Relaxed structures from a DFT study of interstitial Ru in HfSiO4 (I41/amd)

They can include metastable forms and reference structures, such as a clean host or a free molecule. Learned potentials proposed many of the starting structures, and made any amorphous part.

A periodic cell (Hf42O168RuSi42, charge +5, atomic moments summing to 2.8 μB), relaxed in r2SCAN:
253
Lattice="-13.1625 0 5.9708 -6.5812 -13.1625 0 3.2906 3.2906 14.927" pbc="T T T"
O -4.509 -8.261 0.345
Si -3.286 -4.912 0.742
O -6.725 -10.282 1.087
O -6.837 -12.763 1.229
O -9.842 -12.739 1.819
O -3.284 -6.128 1.822
O -3.293 -3.698 1.827
Si -6.791 -11.374 2.224
Si -6.583 -4.911 2.251
Hf -3.384 -1.648 2.263
O -5.363 -8.261 2.641
O -1.2 -1.685 2.613
O -7.794 -8.241 2.66
O -5.401 -1.63 2.67
O -11.942 -11.534 3.31
O -7.798 -4.921 3.333
O -5.363 -4.924 3.327
O -7.79 -11.427 3.427
Hf -9.916 -11.503 3.743
Si -6.573 -8.239 3.736
Hf -9.869 -4.952 3.739
Hf -3.292 -4.918 3.741
Si -6.621 -1.646 3.739
O -9.884 -9.455 4.146
O -9.875 -7.015 4.148
O -3.304 -6.997 4.134
O -3.281 -2.841 4.135
O -3.262 -0.418 4.137
O -9.936 -2.835 4.19
O -13.155 -9.474 4.802
O -6.521 -9.493 4.785
O -13.168 -7.049 4.804
O -6.579 -7.03 4.818
O -6.588 -2.855 4.826
O -6.61 -0.429 4.821
O -0.015 -0.349 4.771
Hf -13.125 -11.521 5.207
Si -9.872 -8.236 5.225
Hf -13.163 -5.026 5.186
Hf -6.575 -4.947 5.224
Si -9.819 -1.598 5.204
Si -3.249 -1.633 5.223
Hf -6.667 -11.491 5.378
O -15.248 -11.432 5.526
O -11.1 -11.539 5.641
O -11.1 -4.95 5.646
O -8.658 -4.939 5.642
O -4.501 -4.925 5.637
O -2.071 -4.92 5.628
O -8.688 -11.522 5.673
O -17.764 -11.704 6.077
O -8.647 -8.255 6.294
O -15.243 -8.249 6.295
O -11.089 -8.243 6.304
O -4.523 -8.203 6.311
O -8.67 -1.688 6.346
O -4.47 -1.632 6.291
O -2.025 -1.639 6.287
O -11.127 -1.453 6.302
Hf -13.449 -1.859 6.59
Si -9.903 -11.535 6.748
Si -16.246 -11.376 6.729
Hf -13.16 -8.253 6.717
Hf -6.583 -8.197 6.737
Si -9.874 -4.988 6.71
Si -3.283 -4.928 6.718
Hf -6.485 -1.664 6.698
O -13.189 -10.332 7.128
O -13.169 -6.179 7.117
O -6.586 -6.141 7.13
O -13.138 -3.751 7.137
O -6.569 -3.713 7.132
O -6.617 0.409 7.136
O -6.597 -10.303 7.157
O -0.001 0.439 7.153
Ru -11.519 0.091 7.461
O -9.62 0.398 7.726
O -9.894 -10.316 7.807
O -9.867 -6.179 7.804
O -3.289 -6.146 7.797
O -9.895 -3.748 7.79
O -3.276 -3.709 7.793
O -3.294 0.41 7.808
O -16.313 -10.284 7.867
Si -13.133 -11.537 8.216
Hf -9.875 -8.26 8.208
Hf -16.446 -8.153 8.208
Hf -3.297 -8.212 8.205
Si -13.158 -4.989 8.217
Si -6.576 -4.93 8.217
Hf -3.231 -1.652 8.227
Hf -9.582 -1.857 8.342
Si -0.007 1.647 8.252
O -14.387 -8.229 8.622
O -11.954 -8.247 8.614
O -7.8 -8.225 8.618
O -5.366 -8.215 8.631
O -5.29 -1.639 8.616
O -1.176 -1.647 8.62
O -11.906 -1.454 8.623
O -7.669 -1.689 8.653
O -18.436 -11.704 8.847
O -14.355 -11.542 9.312
O -11.931 -11.532 9.292
O -11.933 -4.951 9.278
O -14.376 -4.936 9.284
O -7.806 -4.912 9.284
O -5.362 -4.941 9.295
O -1.225 1.639 9.31
O 1.211 1.653 9.309
Si -13.166 -8.236 9.698
Si -6.588 -8.223 9.703
Hf -9.864 -5.023 9.735
Hf -3.284 -4.93 9.695
Si -6.444 -1.651 9.745
Si -13.212 -1.597 9.723
Si 0.033 -1.64 9.709
Hf -3.286 1.63 9.719
Hf -16.315 -11.439 9.819
O -9.877 -9.464 10.112
O -16.476 -9.427 10.138
O -9.88 -7.041 10.113
O -3.246 -7.004 10.127
O -9.82 -2.874 10.14
O -3.268 -2.863 10.119
O -9.82 -0.439 10.07
O -3.263 -0.435 10.126
O -13.097 -2.833 10.737
O -13.178 -9.454 10.776
O -6.591 -9.438 10.786
O -13.165 -7.012 10.77
O -6.598 -7.008 10.785
O -6.519 -2.866 10.802
O -6.531 -0.423 10.79
O 0.023 -0.427 10.787
Si -9.893 -8.257 11.192
Si -16.471 -8.192 11.208
Si -3.255 -8.224 11.19
Hf -13.158 -4.951 11.188
Hf -6.568 -4.938 11.204
Si -3.269 -1.65 11.204
Si -9.845 -1.622 11.213
Hf -6.535 1.646 11.225
Hf -0.018 1.645 11.198
O -17.683 -11.524 11.534
O -15.253 -11.5 11.626
O -8.652 -4.958 11.603
O -11.079 -4.939 11.593
O -4.498 -4.928 11.607
O -2.061 -4.916 11.598
O -4.506 1.639 11.608
O -2.081 1.648 11.618
O 2.06 1.668 11.615
O -11.084 -1.614 12.247
O -15.248 -8.212 12.268
O -11.108 -8.236 12.262
O -8.679 -8.233 12.271
O -4.504 -8.212 12.256
O -2.059 -1.653 12.286
O -8.632 -1.621 12.278
O -4.487 -1.645 12.285
Si -16.501 -11.511 12.693
Hf -13.174 -8.223 12.668
Hf -6.645 -8.219 12.655
Si -9.868 -4.934 12.686
Si -3.277 -4.902 12.671
Hf -13.131 -1.662 12.716
Hf 0 -1.654 12.687
Hf -6.555 -1.65 12.711
Si -3.298 1.648 12.693
O -13.174 -10.301 13.096
O -6.627 -10.291 13.1
O -6.571 -6.16 13.105
O -13.164 -6.146 13.082
O -13.15 -3.716 13.076
O -6.585 -3.722 13.103
O -6.591 0.433 13.099
O -0.054 0.425 13.092
O -3.273 -6.139 13.739
O -16.509 -10.292 13.758
O -9.903 -10.299 13.766
O -9.878 -6.148 13.763
O -9.865 -3.707 13.751
O -3.278 -3.71 13.779
O -9.913 0.433 13.757
O -3.305 0.435 13.773
Hf -3.439 -8.147 14.062
Si -0.133 1.644 14.147
Hf -9.894 -8.223 14.161
Si -13.157 -4.932 14.166
Si -6.582 -4.937 14.181
Hf -9.847 -1.646 14.19
Hf -3.283 -1.622 14.183
Si -6.611 1.648 14.176
O -14.39 -8.229 14.566
O -11.951 -8.224 14.57
O -7.822 -8.231 14.587
O -5.399 -8.244 14.569
O -11.924 -1.646 14.586
O -7.787 -1.636 14.605
O -5.357 -1.639 14.604
O -1.21 -1.642 14.596
O -14.37 -4.924 15.249
O -11.945 -4.925 15.249
O 1.091 1.609 15.236
O -7.793 -4.94 15.264
O -5.36 -4.928 15.258
O -7.824 1.644 15.261
O -5.406 1.643 15.268
O -1.289 1.662 15.273
Si -13.171 -8.226 15.624
Si -6.62 -8.23 15.665
Hf -9.871 -4.936 15.661
Hf -3.302 -4.859 15.67
Si -6.573 -1.642 15.685
Hf -9.893 1.65 15.671
Hf -3.349 1.65 15.665
O -9.875 -9.45 16.073
O -16.422 -9.443 16.096
O -9.856 -7.01 16.068
O -9.863 -2.861 16.079
O -3.285 -2.842 16.101
O -9.864 -0.419 16.095
O -3.297 -0.41 16.096
O -13.171 -9.435 16.725
O -13.161 -7.015 16.721
O -6.562 -7.025 16.753
O -13.145 -2.858 16.755
O -6.571 -2.857 16.766
O -6.586 -0.427 16.776
Si -9.848 -8.229 17.129
Hf -13.164 -4.908 17.139
Hf -6.608 1.629 17.14
Hf -6.588 -4.929 17.162
Si -9.866 -1.649 17.16
O -11.102 -4.971 17.578
O -8.657 -4.951 17.573
O -4.554 1.648 17.6
O -8.655 1.676 17.606
O -11.062 -8.23 18.205
O -11.08 -1.669 18.247
O -15.233 -8.238 18.318
O -8.657 -1.656 18.253
Hf -13.084 -8.202 18.499
Si -9.877 -4.971 18.643
Si -9.889 1.668 18.647
O -13.227 -6.207 19.096
O -13.161 -3.741 19.067
O -6.564 2.939 19.11
O -9.915 0.415 19.717
O -9.92 2.85 19.788
Si -13.174 -4.952 20.144
O -11.931 -1.622 20.569

A periodic cell (Hf16O64RuSi16, charge -4), relaxed in r2SCAN:
97
Lattice="6.5812 -6.5812 5.9708 6.5812 6.5812 5.9708 -6.5812 -6.5812 5.9708" pbc="T T T"
O -1.23 -1.697 2.615
O 1.206 -1.727 2.628
Si -0.019 -1.703 3.692
Hf 3.28 1.663 3.747
O 3.348 -2.886 4.118
O 3.221 -0.476 4.149
O -0.033 -0.477 4.735
O -0.036 -2.895 4.783
Hf 0 -4.964 5.233
Si 3.253 -1.688 5.238
O 2.153 2.066 5.399
O 2.084 -4.952 5.634
O 4.503 -4.96 5.638
O 4.445 1.533 5.594
O -4.537 -5.042 5.726
O -2.06 -4.998 5.667
O 2.001 -1.94 6.215
O 4.479 -1.652 6.312
Hf -0.134 -1.692 6.627
Si -3.279 -5 6.718
Si 3.29 -4.971 6.725
Hf 6.55 -1.661 6.738
Si 3.12 1.431 6.723
Hf 6.571 4.903 6.692
O 6.54 -6.217 7.134
O -0.048 -3.79 7.102
O 6.523 2.816 7.133
O 0.024 -6.225 7.161
O 6.574 -3.756 7.151
O 6.66 0.394 7.15
Ru 1.571 -0.107 7.476
O 3.253 2.828 7.743
O -3.252 -6.216 7.8
O 3.269 -6.22 7.766
O -3.284 -3.757 7.779
O 3.335 -3.779 7.818
O 4.109 0.561 7.941
Hf -3.287 -8.255 8.227
Hf 3.274 -8.328 8.188
Si 0.006 -4.98 8.204
Si 6.567 -4.998 8.212
Si 6.558 1.609 8.24
Hf 3.41 -1.607 8.259
O -1.224 -8.245 8.638
O -1.197 -1.667 8.598
O 5.482 -1.683 8.629
O 1.202 -8.265 8.654
O 1.269 -1.93 8.713
O 7.875 -1.71 8.665
O 7.82 -5.033 9.216
O -1.21 -4.961 9.28
O 5.352 -4.997 9.269
O 1.212 -4.949 9.286
O 7.843 1.612 9.263
O 5.465 1.778 9.43
Hf 3.244 1.558 9.553
Si -0.024 -8.244 9.726
Hf 3.301 -4.943 9.69
Si 0.017 -1.687 9.688
Si 6.653 -1.698 9.735
Hf 9.945 1.622 9.679
O 10.015 -2.806 10.027
O 3.308 -9.478 10.08
O 3.252 -7.038 10.114
O 3.337 -2.894 10.145
O 9.88 -0.422 10.118
O 3.347 -0.462 10.18
O -0.003 -7.001 10.771
O -0.074 -2.883 10.808
O 6.569 -2.899 10.811
O 0.042 -0.469 10.773
O 6.619 -0.465 10.787
O -0.158 -9.381 10.876
Hf 0.016 -11.492 11.193
Si 3.216 -8.278 11.153
Hf -0.078 -4.96 11.213
Si 3.313 -1.694 11.218
Si 9.889 -1.663 11.17
Hf 6.661 -5.024 11.326
O 4.429 -4.856 11.515
O 2.025 -4.944 11.622
O 2.006 -8.288 12.236
O 8.66 -1.682 12.238
O 4.401 -8.298 12.252
O 2.08 -1.71 12.279
O 4.517 -1.689 12.308
O 11.087 -1.663 12.259
Si 3.286 -4.956 12.654
Hf 6.591 -1.74 12.704
O 5.961 -6.115 12.93
O 6.603 -3.754 13.149
O 3.266 -6.185 13.728
O 3.322 -3.757 13.763
Hf 3.318 -8.251 14.157
Si 6.797 -5.069 14.224
O 5.437 -5.024 15.282
O 7.742 -4.452 15.522

A periodic cell (Hf16O64RuSi16, charge +2), relaxed in r2SCAN:
97
Lattice="6.5812 -6.5812 5.9708 6.5812 6.5812 5.9708 -6.5812 -6.5812 5.9708" pbc="T T T"
O -1.224 -1.769 2.621
O 1.233 -1.996 2.708
Ru 1.536 0.009 2.989
Si -0.079 -1.81 3.736
Hf 3.401 1.787 3.802
O 3.367 -2.851 4.145
O 3.228 -0.386 4.181
O 0.108 -0.372 4.525
O -0.088 -2.87 4.92
Si 3.284 -1.656 5.242
Hf 0.008 -4.956 5.253
O 4.542 -4.974 5.648
O 2.093 -4.911 5.643
O 2.085 1.688 5.621
O -2.073 -4.966 5.654
O -4.531 -4.899 5.655
O 4.522 1.683 5.659
O 2.05 -1.664 6.296
O 4.508 -1.597 6.297
Si -3.297 -4.908 6.709
Si 3.313 -4.926 6.721
Hf 6.589 -1.608 6.697
Si 3.286 1.659 6.728
Hf 6.57 4.865 6.704
Hf 0.008 -1.679 6.805
O 6.493 -3.694 7.03
O 0.015 -6.146 7.135
O 6.599 0.427 7.141
O 6.585 2.834 7.11
O 0.009 -3.718 7.185
O 6.689 -6.191 7.423
O -3.353 -6.18 7.767
O 3.32 -6.135 7.811
O -3.213 -3.714 7.807
O 3.308 -3.701 7.789
O 3.287 0.435 7.794
O 3.28 2.873 7.804
Hf -3.18 -8.352 8.148
Hf 3.284 -8.219 8.216
Si 0.026 -4.947 8.231
Si 6.503 -4.754 8.214
Hf 3.302 -1.636 8.223
Si 6.59 1.639 8.223
O -1.188 -8.188 8.608
O 1.233 -8.204 8.612
O 7.804 -1.657 8.618
O 5.373 -1.642 8.623
O -1.201 -1.602 8.653
O 1.22 -1.615 8.652
O 7.814 -4.569 9.242
O -1.188 -4.958 9.313
O 1.233 -4.942 9.309
O 5.357 -4.795 9.33
O 5.373 1.658 9.298
O 7.804 1.674 9.303
Si 0.026 -8.199 9.69
Hf 3.284 -4.927 9.706
Si 0.01 -1.608 9.742
Si 6.59 -1.622 9.698
Hf 9.876 1.641 9.71
Hf 3.303 1.652 9.699
O 3.309 -9.445 10.131
O 3.321 -7.01 10.11
O 3.281 -2.856 10.115
O 9.927 -2.796 10.131
O 3.288 -0.418 10.128
O 9.862 -0.394 10.118
O 0.008 -9.429 10.736
O 0.015 -7 10.786
O -0.003 -2.85 10.794
O 6.586 -2.817 10.811
O 6.598 -0.411 10.78
O 0.022 -0.413 10.858
Hf 0.008 -11.467 11.117
Si 3.313 -8.22 11.2
Hf 0.031 -4.94 11.213
Hf 6.57 -4.849 11.218
Si 3.286 -1.643 11.193
Si 9.889 -1.584 11.211
O 4.526 -4.967 11.611
O 2.09 -4.942 11.613
O 2.093 -8.236 12.277
O 4.542 -8.173 12.273
O 2.086 -1.673 12.3
O 4.522 -1.667 12.262
O 8.671 -1.622 12.279
O 11.107 -1.596 12.281
Si 3.308 -4.98 12.681
Hf 6.612 -1.625 12.679
O 6.603 -6.152 13.035
O 6.579 -3.714 13.098
O 3.28 -6.172 13.774
O 3.345 -3.769 13.761
Hf 3.295 -8.206 14.18
Si 6.592 -4.956 14.151
O 5.38 -4.963 15.24
O 7.801 -4.95 15.241

A periodic cell (Hf16O64RuSi16, charge +5, net moment 3 μB), relaxed in HSE06:
97
Lattice="6.5812 -6.5812 5.9708 6.5812 6.5812 5.9708 -6.5812 -6.5812 5.9708" pbc="T T T"
Ru 1.637 0.093 1.488
O -1.18 -1.718 2.61
O 1.264 -1.416 2.652
Si -0.046 -1.6 3.754
Hf 3.42 1.687 3.813
O 3.331 -0.459 4.104
O 3.328 -2.889 4.186
O 0.078 -2.839 4.758
O -0.032 -0.372 4.788
Hf 0.032 -4.94 5.187
Si 3.295 -1.632 5.243
O -2.098 -4.851 5.503
O 2.064 1.623 5.533
O 4.46 -4.988 5.631
O 4.506 1.672 5.636
O 2.061 -4.961 5.651
O -4.607 -5.147 6.092
O 2.072 -1.636 6.292
O 4.507 -1.63 6.305
Hf 6.303 4.714 6.568
Si 3.26 -4.945 6.737
Si -3.082 -4.814 6.711
Hf 0 -1.655 6.731
Hf 6.574 -1.627 6.728
Si 3.243 1.641 6.663
O -0.063 -6.151 7.103
O -0.024 -3.734 7.106
O 6.409 -3.739 7.064
O 6.594 0.414 7.11
O 6.651 2.822 7.11
O 6.345 -6.208 7.205
O -3.07 -6.209 7.712
O 3.257 0.439 7.746
O 3.244 2.858 7.736
O 3.336 -6.151 7.816
O 3.298 -3.734 7.812
O -3.135 -3.74 7.855
Hf 3.253 -8.216 8.225
Si 0.014 -4.944 8.181
Si 6.356 -4.814 8.207
Hf 3.274 -1.655 8.188
Si 6.612 1.604 8.19
Hf -3.029 -8.449 8.35
O -1.113 -8.275 8.647
O 1.249 -8.194 8.613
O 5.341 -1.679 8.639
O 7.767 -1.706 8.607
O -1.233 -1.631 8.614
O 1.202 -1.636 8.626
O 7.881 -5.148 8.826
O 5.385 1.652 9.224
O -1.186 -4.987 9.287
O 1.213 -4.96 9.267
O 7.795 1.618 9.289
O 5.373 -4.851 9.415
Hf 3.358 1.656 9.533
Si 0.1 -8.239 9.727
Hf 3.241 -4.94 9.731
Si 6.563 -1.673 9.7
Si -0.021 -1.632 9.675
Hf 9.829 1.576 9.724
O 3.238 -9.478 10.11
O 3.313 -7.035 10.117
O 9.796 -2.877 10.113
O 9.826 -0.456 10.1
O 3.307 -0.372 10.13
O 3.197 -2.839 10.16
O -0.054 -2.889 10.733
O 0.059 -9.459 10.777
O 0.03 -7.037 10.788
O 6.618 -2.896 10.779
O -0.058 -0.459 10.814
O 6.542 -0.454 10.772
Hf -0.146 -11.475 11.105
Si 3.292 -8.254 11.189
Hf 0.027 -5.006 11.165
Si 9.755 -1.658 11.162
Si 3.32 -1.6 11.164
Hf 6.497 -4.926 11.357
O 2.06 -4.963 11.6
O 4.47 -4.929 11.665
O 10.968 -1.693 12.242
O 2.088 -8.286 12.282
O 4.515 -8.26 12.25
O 4.454 -1.719 12.308
O 8.607 -1.612 12.276
O 2.01 -1.415 12.265
Si 3.243 -4.977 12.699
Hf 6.602 -1.635 12.665
O 6.598 -6.142 13.144
O 6.612 -3.723 13.153
O 3.261 -6.167 13.779
O 3.204 -3.759 13.779
Hf 3.282 -8.208 14.161
Si 6.612 -4.94 14.226
O 5.349 -4.909 15.253
O 7.791 -4.958 15.356

A periodic cell (Hf16O64RuSi16, charge +4, net moment 2 μB), relaxed in HSE06:
97
Lattice="6.5812 -6.5812 5.9708 6.5812 6.5812 5.9708 -6.5812 -6.5812 5.9708" pbc="T T T"
Ru 1.632 0.128 1.496
O -1.191 -1.735 2.625
O 1.272 -1.446 2.679
Si -0.029 -1.609 3.744
Hf 3.414 1.681 3.796
O 3.336 -0.445 4.112
O 3.324 -2.878 4.171
O 0.071 -2.842 4.769
O -0.04 -0.382 4.79
Hf 0.03 -4.939 5.187
Si 3.295 -1.632 5.234
O -2.089 -4.85 5.51
O 2.062 1.622 5.535
O 2.058 -4.957 5.648
O 4.453 -4.97 5.624
O 4.502 1.668 5.634
O -4.589 -5.138 6.079
O 2.073 -1.635 6.289
O 4.504 -1.633 6.303
Hf 6.357 4.761 6.6
Si 3.257 -4.944 6.733
Si -3.069 -4.846 6.729
Hf 0 -1.655 6.725
Hf 6.572 -1.629 6.722
Si 3.243 1.64 6.663
O -0.053 -6.151 7.107
O -0.02 -3.733 7.11
O 6.408 -3.737 7.067
O 6.592 0.418 7.11
O 6.642 2.829 7.11
O 6.28 -6.214 7.203
O -3.01 -6.219 7.716
O 3.258 0.436 7.748
O 3.239 2.851 7.743
O 3.326 -6.151 7.811
O 3.293 -3.734 7.807
O -3.136 -3.739 7.85
Hf 3.262 -8.222 8.22
Si 0.016 -4.944 8.184
Si 6.34 -4.841 8.192
Hf 3.275 -1.656 8.194
Si 6.608 1.613 8.187
Hf -3.075 -8.406 8.311
O -1.132 -8.282 8.641
O 1.243 -8.198 8.615
O 5.345 -1.676 8.636
O 7.77 -1.698 8.607
O -1.229 -1.632 8.614
O 1.202 -1.635 8.627
O 7.855 -5.13 8.85
O 5.382 1.649 9.224
O -1.181 -4.969 9.294
O 1.215 -4.956 9.27
O 7.793 1.622 9.286
O 5.358 -4.847 9.41
Hf 3.354 1.647 9.549
Si 0.08 -8.238 9.719
Hf 3.242 -4.939 9.732
Si 6.567 -1.674 9.699
Si -0.02 -1.632 9.682
Hf 9.834 1.593 9.718
O 3.233 -9.483 10.115
O 3.31 -7.037 10.117
O 9.804 -2.875 10.112
O 3.203 -2.843 10.149
O 9.836 -0.451 10.106
O 3.312 -0.384 10.131
O -0.05 -2.878 10.745
O 0.053 -9.456 10.776
O 0.02 -7.032 10.783
O 6.625 -2.9 10.774
O 6.547 -0.455 10.772
O -0.059 -0.444 10.805
Hf -0.142 -11.48 11.121
Si 3.289 -8.257 11.189
Hf 0.021 -4.987 11.17
Si 9.779 -1.657 11.169
Si 3.3 -1.612 11.178
Hf 6.501 -4.932 11.34
O 2.062 -4.962 11.603
O 4.473 -4.934 11.665
O 10.991 -1.7 12.247
O 2.003 -1.461 12.246
O 2.086 -8.28 12.281
O 4.511 -8.259 12.253
O 4.47 -1.739 12.291
O 8.615 -1.617 12.274
Si 3.247 -4.971 12.702
Hf 6.596 -1.64 12.669
O 6.599 -6.144 13.142
O 6.618 -3.73 13.146
O 3.262 -6.166 13.779
O 3.214 -3.755 13.779
Hf 3.283 -8.213 14.165
Si 6.613 -4.941 14.226
O 5.353 -4.912 15.255
O 7.793 -4.958 15.355

A periodic cell (Hf16O64RuSi16, charge +3, net moment 1 μB), relaxed in HSE06:
97
Lattice="6.5812 -6.5812 5.9708 6.5812 6.5812 5.9708 -6.5812 -6.5812 5.9708" pbc="T T T"
Ru 1.637 0.115 1.489
O -1.208 -1.723 2.633
O 1.252 -1.506 2.665
Si -0.026 -1.619 3.735
Hf 3.395 1.663 3.759
O 3.323 -0.447 4.119
O 3.318 -2.876 4.167
O 0.051 -2.847 4.774
O -0.031 -0.39 4.788
Hf 0.023 -4.94 5.185
Si 3.291 -1.639 5.234
O -2.085 -4.846 5.511
O 2.058 1.623 5.539
O 2.056 -4.953 5.646
O 4.45 -4.951 5.616
O 4.497 1.654 5.625
O -4.585 -5.123 6.049
O 2.07 -1.642 6.293
O 4.5 -1.633 6.306
Hf 6.395 4.799 6.621
Si -3.086 -4.863 6.727
Si 3.259 -4.943 6.729
Hf -0.006 -1.656 6.717
Hf 6.573 -1.634 6.722
Si 3.246 1.637 6.66
O -0.04 -6.152 7.112
O -0.018 -3.733 7.112
O 6.414 -3.724 7.088
O 6.593 0.418 7.11
O 6.621 2.834 7.108
O 6.24 -6.182 7.174
O -2.966 -6.182 7.744
O 3.254 0.433 7.75
O 3.24 2.846 7.745
O 3.314 -6.152 7.806
O -3.14 -3.723 7.831
O 3.292 -3.734 7.806
Hf 3.265 -8.225 8.215
Si 0.015 -4.943 8.189
Si 6.359 -4.863 8.192
Hf 3.28 -1.657 8.201
Si 6.603 1.619 8.184
Hf -3.12 -8.364 8.298
O -1.149 -8.285 8.641
O 1.237 -8.209 8.617
O 5.346 -1.666 8.638
O 7.773 -1.69 8.61
O -1.226 -1.633 8.614
O 1.203 -1.643 8.626
O 7.858 -5.123 8.87
O 5.375 1.643 9.223
O -1.176 -4.95 9.302
O 1.218 -4.953 9.272
O 7.791 1.631 9.283
O 5.359 -4.845 9.408
Hf 3.345 1.645 9.569
Si 0.063 -8.246 9.718
Hf 3.251 -4.941 9.734
Si 6.569 -1.672 9.701
Si -0.017 -1.639 9.685
Hf 9.842 1.604 9.713
O 3.231 -9.48 10.115
O 3.304 -7.034 10.115
O 9.81 -2.878 10.106
O 3.223 -2.847 10.143
O 9.841 -0.452 10.11
O 3.305 -0.391 10.13
O 0.045 -9.46 10.783
O 0.014 -7.033 10.779
O -0.044 -2.876 10.751
O 6.625 -2.898 10.774
O 6.552 -0.453 10.774
O -0.049 -0.447 10.799
Hf -0.121 -11.498 11.158
Si 3.287 -8.253 11.188
Hf 0.015 -4.978 11.175
Si 9.792 -1.664 11.171
Si 3.3 -1.619 11.183
Hf 6.509 -4.937 11.321
O 2.064 -4.951 11.607
O 4.48 -4.938 11.666
O 11.004 -1.704 12.248
O 2.082 -8.271 12.278
O 4.509 -8.248 12.251
O 4.482 -1.723 12.285
O 8.619 -1.628 12.272
O 2.023 -1.506 12.254
Si 3.252 -4.963 12.705
Hf 6.589 -1.644 12.677
O 6.602 -6.148 13.14
O 6.615 -3.735 13.143
O 3.262 -6.163 13.779
O 3.234 -3.747 13.781
Hf 3.282 -8.215 14.164
Si 6.609 -4.944 14.228
O 7.797 -4.958 15.35
O 5.358 -4.927 15.264

A periodic cell (Hf16O64RuSi16, charge +2), relaxed in HSE06:
97
Lattice="6.5812 -6.5812 5.9708 6.5812 6.5812 5.9708 -6.5812 -6.5812 5.9708" pbc="T T T"
Ru 1.637 0.114 1.49
O -1.214 -1.722 2.645
O 1.241 -1.557 2.678
Si -0.023 -1.633 3.739
Hf 3.36 1.652 3.745
O 3.318 -0.447 4.124
O 3.31 -2.873 4.16
O 0.035 -2.856 4.789
O -0.035 -0.406 4.794
Hf 0.018 -4.941 5.198
Si 3.289 -1.643 5.228
O -2.074 -4.849 5.533
O 2.06 -4.954 5.642
O 4.46 -4.942 5.613
O 2.062 1.623 5.565
O 4.493 1.649 5.628
O -4.562 -5.056 5.938
O 2.068 -1.643 6.291
O 4.498 -1.636 6.303
Hf 6.443 4.83 6.647
Si -3.128 -4.866 6.717
Si 3.268 -4.945 6.722
Hf -0.008 -1.657 6.718
Hf 6.573 -1.641 6.711
Si 3.255 1.635 6.677
O -0.03 -6.154 7.117
O -0.014 -3.732 7.122
O 6.441 -3.721 7.091
O 6.587 0.417 7.114
O 6.606 2.831 7.11
O 6.226 -6.172 7.176
O -2.953 -6.172 7.742
O 3.305 -6.154 7.8
O -3.167 -3.721 7.827
O 3.288 -3.733 7.797
O 3.261 0.43 7.765
O 3.248 2.844 7.763
Hf 3.27 -8.23 8.213
Si 0.006 -4.945 8.196
Si 6.402 -4.866 8.201
Hf 3.28 -1.658 8.198
Si 6.592 1.62 8.189
Hf -3.167 -8.333 8.271
O -1.166 -8.282 8.633
O 1.231 -8.216 8.619
O 5.351 -1.665 8.632
O 7.776 -1.677 8.61
O -1.223 -1.637 8.617
O 1.204 -1.643 8.627
O 7.835 -5.055 8.984
O 5.368 1.637 9.236
O 1.214 -4.953 9.275
O -1.186 -4.941 9.305
O 7.788 1.631 9.283
O 5.347 -4.847 9.386
Hf 3.323 1.639 9.614
Si 0.044 -8.246 9.71
Hf 3.254 -4.944 9.723
Si 6.571 -1.668 9.698
Si -0.014 -1.643 9.692
Hf 9.853 1.613 9.712
O 3.235 -9.474 10.12
O 3.3 -7.033 10.116
O 3.238 -2.855 10.128
O 9.822 -2.877 10.111
O 9.847 -0.451 10.113
O 3.309 -0.406 10.123
O 0.033 -9.459 10.777
O 0.007 -7.031 10.775
O -0.036 -2.874 10.759
O 6.621 -2.891 10.77
O 6.556 -0.452 10.774
O -0.044 -0.446 10.795
Hf -0.085 -11.509 11.172
Si 3.284 -8.249 11.191
Hf 0.005 -4.97 11.175
Si 9.812 -1.664 11.179
Si 3.296 -1.632 11.179
Hf 6.531 -4.945 11.277
O 2.067 -4.95 11.608
O 4.488 -4.943 11.654
O 2.034 -1.556 12.242
O 2.078 -8.259 12.278
O 4.505 -8.246 12.256
O 4.489 -1.721 12.271
O 11.021 -1.7 12.257
O 8.626 -1.635 12.271
Si 3.264 -4.962 12.7
Hf 6.584 -1.649 12.682
O 6.595 -6.152 13.125
O 6.609 -3.737 13.125
O 3.267 -6.164 13.776
O 3.248 -3.75 13.779
Hf 3.285 -8.222 14.172
Si 6.601 -4.945 14.21
O 7.793 -4.958 15.322
O 5.363 -4.933 15.26
